Relaxed structures: Cu2SnGeO4

In Cu2SnGeO4, every Ge atom was replaced by Si or Hf. Each began in the structure of Cu2SnGeO4, and the atoms and the lattice relaxed within its symmetry.

Cu2SnHfO4 (Cm), held on the lattice of Cu2SnGeO4, relaxed in rev-vdW-DF2 (VASP):
{"group": "Cm", "cell": {"a": 5.441, "b": 5.425, "c": 8.323, "beta": 90.35}, "sites": [["Cu", "2a", 0.1104, 0.5, 0.2474], ["Cu", "2a", 0.1567, 0, 0.2731], ["Hf", "2a", 0.3643, 0.5, 0.5542], ["O", "4b", 0.116, 0.2487, 0.6806], ["O", "4b", 0.3838, 0.2618, 0.3691], ["Sn", "2a", 0.369, 0, 0.8259]]}
